VRh2Ni (P4/mmm)

This crystal was derived from TiRh2Ni (P4/mmm) by replacing Ti by V.

How was it computed?
We optimised the atoms and lattice with plane-wave r2SCAN in our DFT code, keeping the symmetry. For comparison we relaxed it with the hybrid HSE06 (our DFT code) and PBEsol (our DFT code).

Computing times, on virtual CPUs of a shared Intel Xeon server
Method | k-points | One run
r2SCAN (our DFT code) | 9×9×10 | 53 s on 1 CPU
PBEsol (our DFT code) | 9×9×10 | 42 s on 1 CPU
r2SCAN+rVV10 (our DFT code) | 9×9×10 | 29 s on 1 CPU
HSE06 (our DFT code) | 7×7×8 | 54 s on 2 CPUs
RPA@r2SCAN (VASP) | n/a | not given
One run is the wall time to compute the 4-atom cell from scratch, at fixed geometry with those k-points, plus any analysis of its bands, orbitals and charges, which differs between methods. The RPA's time for a cell covers about twenty starts of its program, on the primitive cell and several k-meshes, which count as one run.

The properties listed below are for a state with no moment on Ni. HSE06 tends to make a metal's bands too wide and its moments too large, so a GGA is often nearer to measurement. The density of states is a broadened average over interpolated bands, and can be 20% or more from the value at the Fermi level itself.

Where are the atoms?
data_VRh2Ni
_symmetry_space_group_name_H-M 'P4/mmm'
_symmetry_Int_Tables_number 123
_cell_length_a 3.778
_cell_length_b 3.778
_cell_length_c 3.542
_cell_angle_alpha 90
_cell_angle_beta 90
_cell_angle_gamma 90
loop_
_atom_site_label
_atom_site_fract_x
_atom_site_fract_y
_atom_site_fract_z
V1 0 0 0
Ni1 0.5 0.5 0
Rh1 0 0.5 0.5

What is known of its stability?
At 0 K, r2SCAN finds no imaginary vibration at the zone centre, though the machine-learned potential SevenNet-l3i5 finds it unstable, with imaginary vibration in a supercell of 32 atoms (down to 46i cm⁻¹). The RPA's numerical error is about 5 meV per atom in a crystal with a clear gap and 15 in one without, or at times three times that, so it doesn't resolve smaller differences. Its formation energies count from magnetic elements whose own energies can be 0.1 to 0.2 eV per atom off. In RPA@r2SCAN (VASP), at the r2SCAN geometry, this crystal's formation energy from the elements is −0.314 eV/atom.

What does the calculation predict?
Formation energy (eV/atom): r2SCAN gives −0.339, HSE06 gives −0.353, PBEsol gives −0.337
Volume per atom (Å³): r2SCAN gives 12.64, HSE06 gives 12.47, PBEsol gives 12.48
Bulk modulus (GPa): HSE06 gives 271, PBEsol gives 270
Density of states at E_F (states/eV per atom): r2SCAN gives 0.94, HSE06 gives 0.74, PBEsol gives 0.97
Shear modulus (GPa): HSE06 gives 118, PBEsol gives 137
Debye temperature from elasticity (K): HSE06 gives 482, PBEsol gives 516

It has no band gap in r2SCAN, and the states at the Fermi level are mainly Rh d, Ni d and V d. It has none in HSE06 either.